Relaxed structures: RbLiS

In RbLiS, every Li atom was replaced by K or Cs. Each began in the structure of RbLiS, and the atoms and the lattice relaxed within its symmetry.

RbLiS (P4/nmm), relaxed in HSE06 (VASP):
{"group": "P4/nmm", "origin": 2, "cell": {"a": 4.409, "c": 7.287}, "sites": [["Li", "2a", 0.25, 0.75, 0], ["Rb", "2c", 0.25, 0.25, 0.6623], ["S", "2c", 0.25, 0.25, 0.1745]]}

RbKS (P4/nmm), relaxed in PBEsol (GPAW):
{"group": "P4/nmm", "origin": 2, "cell": {"a": 4.911, "c": 8.062}, "sites": [["K", "2a", 0.25, 0.75, 0], ["Rb", "2c", 0.25, 0.25, 0.6323], ["S", "2c", 0.25, 0.25, 0.2345]]}

RbKS (P4/nmm), relaxed in r2SCAN (VASP):
{"group": "P4/nmm", "origin": 2, "cell": {"a": 4.978, "c": 8.139}, "sites": [["K", "2a", 0.25, 0.75, 0], ["Rb", "2c", 0.25, 0.25, 0.6335], ["S", "2c", 0.25, 0.25, 0.2338]]}

RbCsS (P4/nmm), unstable to distortion according to a learned potential, relaxed in PBEsol (GPAW):
{"group": "P4/nmm", "origin": 2, "cell": {"a": 5.177, "c": 8.494}, "sites": [["Cs", "2a", 0.25, 0.75, 0], ["Rb", "2c", 0.25, 0.25, 0.6228], ["S", "2c", 0.25, 0.25, 0.2525]]}

RbCsS (P4/nmm), unstable to distortion according to a learned potential, relaxed in r2SCAN (VASP):
{"group": "P4/nmm", "origin": 2, "cell": {"a": 5.27, "c": 8.612}, "sites": [["Cs", "2a", 0.25, 0.75, 0], ["Rb", "2c", 0.25, 0.25, 0.623], ["S", "2c", 0.25, 0.25, 0.2533]]}
